Relaxed structures: Bi4Si3O12

In Bi4Si3O12, one Si atom in 6 was replaced by Rh, Re or Ir. All runs used one cell of 38 atoms, in which the atoms and the lattice relaxed.

Rh substituting for Si in Bi4Si3O12 (I-43d), 1 in 6, spin-polarized, relaxed in r2SCAN (VASP):
38
Lattice="-5.2768 5.1862 5.1305 5.2137 -5.2066 5.0868 5.2657 5.1953 -5.1516" pbc="T T T"
Si 3.976 5.158 -2.553
O 4.909 4.002 -1.861
O 3.031 5.721 -1.334
O 1.37 8.161 -0.768
O 1.251 1.969 -0.398
O 6.781 3.23 0.358
O 3.878 1.554 0.495
Bi 6.144 -0.848 0.796
O 1.855 -0.458 1.151
Rh 5.22 2.702 1.222
O 8.322 -0.737 1.316
O 2.154 5.984 1.351
Bi 1.759 1.704 1.698
Bi -1.653 3.446 1.689
O 0.488 3.994 1.949
O -0.426 1.197 1.974
O 6.193 1.229 2.008
O 3.978 3.779 2.069
Si 1.29 5.275 2.55
O 5.917 -1.413 2.887
O 0.312 6.432 3.172
Bi 1.756 -1.722 3.315
Bi -1.808 6.866 3.406
Si 5.263 -2.601 3.793
O 2.101 0.348 3.833
O -2.131 4.795 3.849
O 2.191 4.788 3.832
Bi 6.126 0.838 4.166
Bi 4.245 4.325 4.277
O 3.805 2.213 4.471
O 4.072 -1.925 4.671
Si 2.602 1.281 5.081
Si -2.728 3.885 5.062
O 1.327 2.154 5.609
O -1.476 3.028 5.68
Bi -0.981 0.952 5.941
O 3.218 0.411 6.323
O -0.653 1.363 8.052

Rh substituting for Si in Bi4Si3O12 (I-43d), 1 in 6, spin-polarized, relaxed in PBEsol (VASP):
38
Lattice="-5.2509 5.1595 5.098 5.1893 -5.1899 5.0659 5.2433 5.1823 -5.1292" pbc="T T T"
Si 3.959 5.143 -2.555
O 4.88 3.981 -1.841
O 3.022 5.724 -1.327
O 1.351 8.143 -0.792
O 1.278 1.975 -0.398
O 6.728 3.296 0.389
O 3.887 1.475 0.537
Bi 6.084 -0.818 0.768
O 1.821 -0.466 1.167
Rh 5.188 2.699 1.216
O 8.288 -0.75 1.287
O 2.139 5.977 1.311
Bi 1.773 1.715 1.715
Bi -1.664 3.415 1.699
O -0.426 1.208 1.943
O 0.492 3.958 1.921
O 6.212 1.239 1.963
O 3.908 3.732 2.029
Si 1.289 5.252 2.522
O 5.883 -1.387 2.872
O 0.326 6.421 3.166
Bi 1.755 -1.734 3.295
Bi -1.8 6.851 3.403
Si 5.24 -2.598 3.774
O 2.099 0.346 3.793
O -2.095 4.762 3.821
O 2.184 4.762 3.817
Bi 6.081 0.831 4.136
Bi 4.246 4.312 4.259
O 3.811 2.192 4.438
O 4.019 -1.937 4.641
Si -2.714 3.862 5.041
Si 2.591 1.273 5.06
O 1.291 2.137 5.568
O -1.452 3.013 5.672
Bi -0.953 0.926 5.882
O 3.209 0.416 6.32
O -0.628 1.307 8.01

Re substituting for Si in Bi4Si3O12 (I-43d), 1 in 6, spin-polarized, relaxed in r2SCAN (VASP):
{"group": "I-4", "cell": {"a": 10.517, "c": 10.161}, "sites": [["Bi", "8g", 0.0893, 0.659, 0.4571], ["Bi", "8g", 0.0899, 0.8324, 0.7911], ["O", "8g", 0.0329, 0.8649, 0.1933], ["O", "8g", 0.045, 0.6358, 0.0683], ["O", "8g", 0.0637, 0.6141, 0.6636], ["O", "8g", 0.0967, 0.8661, 0.5724], ["O", "8g", 0.1768, 0.205, 0.9922], ["O", "8g", 0.2052, 0.2867, 0.2512], ["Re", "2b", 0, 0, 0.5], ["Si", "2d", 0, 0.5, 0.75], ["Si", "8g", 0.1243, 0.7563, 0.1274]]}

Re substituting for Si in Bi4Si3O12 (I-43d), 1 in 6, spin-polarized, relaxed in PBEsol (VASP):
{"group": "I-4", "cell": {"a": 10.479, "c": 10.122}, "sites": [["Bi", "8g", 0.0874, 0.6605, 0.455], ["Bi", "8g", 0.0882, 0.8324, 0.7911], ["O", "8g", 0.0341, 0.8664, 0.1937], ["O", "8g", 0.0452, 0.6334, 0.067], ["O", "8g", 0.0634, 0.6167, 0.664], ["O", "8g", 0.1009, 0.8679, 0.5696], ["O", "8g", 0.1759, 0.2042, 0.9951], ["O", "8g", 0.2036, 0.2871, 0.2507], ["Re", "2b", 0, 0, 0.5], ["Si", "2d", 0, 0.5, 0.75], ["Si", "8g", 0.1244, 0.7558, 0.1263]]}

Ir substituting for Si in Bi4Si3O12 (I-43d), 1 in 6, spin-polarized, relaxed in r2SCAN (VASP):
{"group": "I-4", "cell": {"a": 10.539, "c": 9.996}, "sites": [["Bi", "8g", 0.0891, 0.66, 0.4527], ["Bi", "8g", 0.0905, 0.833, 0.7853], ["Ir", "2b", 0, 0, 0.5], ["O", "8g", 0.0325, 0.864, 0.1975], ["O", "8g", 0.0447, 0.6365, 0.068], ["O", "8g", 0.0624, 0.6152, 0.6628], ["O", "8g", 0.1096, 0.8647, 0.5545], ["O", "8g", 0.1728, 0.201, 0.9969], ["O", "8g", 0.2078, 0.2852, 0.2537], ["Si", "2d", 0, 0.5, 0.75], ["Si", "8g", 0.123, 0.7581, 0.1251]]}

Ir substituting for Si in Bi4Si3O12 (I-43d), 1 in 6, spin-polarized, relaxed in PBEsol (VASP):
{"group": "I-4", "cell": {"a": 10.491, "c": 9.968}, "sites": [["Bi", "8g", 0.0874, 0.6619, 0.4507], ["Bi", "8g", 0.0882, 0.8331, 0.7847], ["Ir", "2b", 0, 0, 0.5], ["O", "8g", 0.0341, 0.8656, 0.1985], ["O", "8g", 0.0444, 0.6341, 0.0671], ["O", "8g", 0.0618, 0.6179, 0.6631], ["O", "8g", 0.1123, 0.8659, 0.5523], ["O", "8g", 0.1722, 0.2004, 0.9993], ["O", "8g", 0.2054, 0.2856, 0.2533], ["Si", "2d", 0, 0.5, 0.75], ["Si", "8g", 0.123, 0.7575, 0.1242]]}
